Trigonal In5AlP2As4 from first principles

The starting structure is that of InAs (P6_3mc), with 1/6 of the In replaced by Al and 1/3 of the As replaced by P in one ordered arrangement.

Structure relaxed by r2SCAN in our DFT code. Relaxed separately: PBEsol (our DFT code) and the machine-learned potential MACE-MPA-0.

Computing times, on virtual CPUs of a shared AMD EPYC server
Method | k-points | One run
r2SCAN (our DFT code) | 7×7×1 | 60 s on 1 CPU
r2SCAN (VASP) | 7×7×1 | not given
PBEsol (our DFT code) | 7×7×1 | 36 s on 1 CPU
r2SCAN+SOC (VASP) | 7×7×1 | not given
TASK (VASP) | 7×7×1 | not given
r2SCAN+D3(BJ) (our DFT code) | 7×7×1 | 30 s on 1 CPU
HSE12s (our DFT code) | 4×4×1 | 91 s on 1 CPU
HSE06 (VASP) | 4×4×1 | not given
HSE12s (VASP) | 4×4×1 | not given
MACE-MPA-0 | n/a | under 1 s on 1 CPU
One run is the wall time to compute the 12-atom cell from scratch, at fixed geometry with those k-points, plus any analysis of its bands, orbitals and charges, which differs between methods.

The formation energy's elemental references include orthorhombic P. The hardness isn't simulated, but is estimated as 0.151 times the shear modulus, by Teter's empirical rule. In tests on known covalent crystals, that was typically within 20% of the measured hardness, and at times 50% off. It leaves out the hardening of real samples by alloying, dopants and other defects.

Property | Method and value
Formation energy (eV/atom) | r2SCAN gives −0.399, PBEsol gives −0.214, MACE-MPA-0 gives −0.266
Bulk modulus (GPa) | PBEsol gives 61, MACE-MPA-0 gives 60
Vickers hardness estimate (GPa) | PBEsol gives 4.3, MACE-MPA-0 gives 3.8
Shear modulus (GPa) | PBEsol gives 28, MACE-MPA-0 gives 25

mBJ in the program VASP has no result, as it failed a test of convergence.

At 0 K, PBEsol finds no imaginary vibration at the zone centre.

The crystal is trigonal (P3m1). Its primitive cell in extended XYZ format, in Å:
12
Lattice="4.2071 0 0 -2.1035 3.6434 0 0 0 20.8219" pbc="T T T"
Al 0 0 17.242
P 0 0 13.16
P 2.104 1.214 16.588
As 0 0 6.061
As 2.104 1.214 2.473
As 2.104 1.214 9.648
As 0 0 19.704
In 0 0 3.421
In 2.104 1.214 20.657
In 0 0 10.598
In 2.104 1.214 7.008
In 2.104 1.214 14.008